Computed properties of SnMgS2 (I-42d)

SnMgS2 was modelled from PbZnTe2 (I-42d; itself made from CdZnTe2 by substitution) by replacing Te by S, then replacing Zn by Mg, then replacing Pb by Sn.

How was it computed?
Structure relaxed by HSE06 in the program VASP. Relaxed separately: r2SCAN (VASP) and the machine-learned potential PET-MAD-S 1.6.

Computing times, on virtual CPUs of a shared Intel Xeon server
Method | k-points | One run
HSE06 (VASP) | 3×3×3 | not given
r2SCAN (VASP) | 5×5×5 | not given
SCAN (GPAW) | 5×5×5 | 10 min on 2 CPUs
MN15 (VASP) | 3×3×3 | not given
PET-MAD-S 1.6 | n/a | under 1 s on 1 CPU
One run is the wall time to compute the 8-atom cell from scratch, at fixed geometry with those k-points, plus any analysis of its bands, orbitals and charges, which differs between methods. Semilocal runs correct the energies, forces and stresses of HSE06 (VASP) for a coarse k-mesh, and a single run's time leaves them out.

A machine-learned potential finds that this structure, once disturbed, distorts and gains at least 112 meV per atom. The formation energy's elemental references include the S8 molecule. The HSE06 k-mesh is coarse, which can put its gap about 0.05 eV off.

Where are the atoms?
{"space_group": "I-42d (No. 122)", "abc_angstrom": [6.221, 6.221, 11.481], "angles": [90, 90, 90], "sites": [["Mg", "4a", 0, 0, 0], ["S", "8d", 0.25, 0.2981, 0.375], ["Sn", "4b", 0, 0, 0.5]]}

What does the calculation predict?
Property | HSE06 | r2SCAN | PET-MAD-S 1.6
Band gap (eV) | 1.20 | 0.80 | n/a
Formation energy (eV/atom) | −0.759 | −0.839 | −0.864
Volume per atom (Å³) | 27.77 | 27.44 | 27.60
Harmonic-mean electron mass (m_e) | 0.489 | 0.519 | n/a
Harmonic-mean hole mass (m_e) | 0.70 | 0.72 | n/a
Highest TO phonon at Γ (cm⁻¹) | n/a | n/a | 334

In HSE06 the gap is indirect. MN15 typically makes a semiconductor's gap 1.1 eV too wide. The hybrid MN15 in the program VASP disagrees on the band gap, giving 2.30 eV. SCAN+rVV10 in the program VASP has no result, as it relaxes the crystal to another structure.

What is known of its stability?
At 0 K, PBEsol in the program VASP finds it unstable, with imaginary vibration at the zone centre (down to 53i cm⁻¹).